Relaxed structures: Y4SiPSe2

In Y4SiPSe2, a fraction x of the Se atoms was replaced by Te. Every composition used one cell of 8 atoms with 2 of these sites, and the atoms and the lattice relaxed.

Y4SiPSe2 (P2/m), relaxed in PBEsol (our DFT code):
{"group": "P2/m", "cell": {"a": 6.968, "b": 4.019, "c": 7.017, "beta": 109.29}, "sites": [["P", "1e", 0.5, 0.5, 0], ["Se", "1f", 0, 0.5, 0.5], ["Se", "1g", 0.5, 0, 0.5], ["Si", "1a", 0, 0, 0], ["Y", "2m", 0.2564, 0, 0.7669], ["Y", "2n", 0.2464, 0.5, 0.2362]]}

Y4SiPSe2 (P2/m), relaxed in TM (VASP):
{"group": "P2/m", "cell": {"a": 7.004, "b": 4.04, "c": 7.067, "beta": 109.26}, "sites": [["P", "1e", 0.5, 0.5, 0], ["Se", "1f", 0, 0.5, 0.5], ["Se", "1g", 0.5, 0, 0.5], ["Si", "1a", 0, 0, 0], ["Y", "2m", 0.2562, 0, 0.7684], ["Y", "2n", 0.2451, 0.5, 0.2343]]}

Y4SiPSe2 (P2/m), relaxed in HSE06 (our DFT code):
{"group": "P2/m", "cell": {"a": 7.042, "b": 4.062, "c": 7.097, "beta": 109.36}, "sites": [["P", "1e", 0.5, 0.5, 0], ["Se", "1f", 0, 0.5, 0.5], ["Se", "1g", 0.5, 0, 0.5], ["Si", "1a", 0, 0, 0], ["Y", "2m", 0.2558, 0, 0.769], ["Y", "2n", 0.2448, 0.5, 0.2336]]}

Y4SiPTeSe (P2/m), relaxed in PBEsol (our DFT code):
{"group": "P2/m", "cell": {"a": 7.067, "b": 4.071, "c": 7.18, "beta": 109.07}, "sites": [["P", "1e", 0.5, 0.5, 0], ["Se", "1g", 0.5, 0, 0.5], ["Si", "1a", 0, 0, 0], ["Te", "1f", 0, 0.5, 0.5], ["Y", "2m", 0.2666, 0, 0.7784], ["Y", "2n", 0.2506, 0.5, 0.2298]]}

Y4SiPTeSe (P2/m), relaxed in TM (VASP):
{"group": "P2/m", "cell": {"a": 7.101, "b": 4.092, "c": 7.229, "beta": 109.05}, "sites": [["P", "1e", 0.5, 0.5, 0], ["Se", "1g", 0.5, 0, 0.5], ["Si", "1a", 0, 0, 0], ["Te", "1f", 0, 0.5, 0.5], ["Y", "2m", 0.2661, 0, 0.7796], ["Y", "2n", 0.2491, 0.5, 0.228]]}

Y4SiPTeSe (P2/m), relaxed in HSE06 (our DFT code):
{"group": "P2/m", "cell": {"a": 7.138, "b": 4.117, "c": 7.264, "beta": 109.13}, "sites": [["P", "1e", 0.5, 0.5, 0], ["Se", "1g", 0.5, 0, 0.5], ["Si", "1a", 0, 0, 0], ["Te", "1f", 0, 0.5, 0.5], ["Y", "2m", 0.2653, 0, 0.78], ["Y", "2n", 0.2484, 0.5, 0.2272]]}

Y4SiPTe2 (P2/m), relaxed in PBEsol (our DFT code):
{"group": "P2/m", "cell": {"a": 7.141, "b": 4.121, "c": 7.354, "beta": 108.87}, "sites": [["P", "1e", 0.5, 0.5, 0], ["Si", "1a", 0, 0, 0], ["Te", "1f", 0, 0.5, 0.5], ["Te", "1g", 0.5, 0, 0.5], ["Y", "2m", 0.2623, 0, 0.7847], ["Y", "2n", 0.2404, 0.5, 0.2185]]}

Y4SiPTe2 (P2/m), relaxed in TM (VASP):
{"group": "P2/m", "cell": {"a": 7.175, "b": 4.141, "c": 7.4, "beta": 108.84}, "sites": [["P", "1e", 0.5, 0.5, 0], ["Si", "1a", 0, 0, 0], ["Te", "1f", 0, 0.5, 0.5], ["Te", "1g", 0.5, 0, 0.5], ["Y", "2m", 0.262, 0, 0.7856], ["Y", "2n", 0.2394, 0.5, 0.2172]]}

Y4SiPTe2 (P2/m), relaxed in HSE06 (our DFT code):
{"group": "P2/m", "cell": {"a": 7.218, "b": 4.168, "c": 7.431, "beta": 108.91}, "sites": [["P", "1e", 0.5, 0.5, 0], ["Si", "1a", 0, 0, 0], ["Te", "1f", 0, 0.5, 0.5], ["Te", "1g", 0.5, 0, 0.5], ["Y", "2m", 0.2616, 0, 0.7857], ["Y", "2n", 0.2391, 0.5, 0.2168]]}
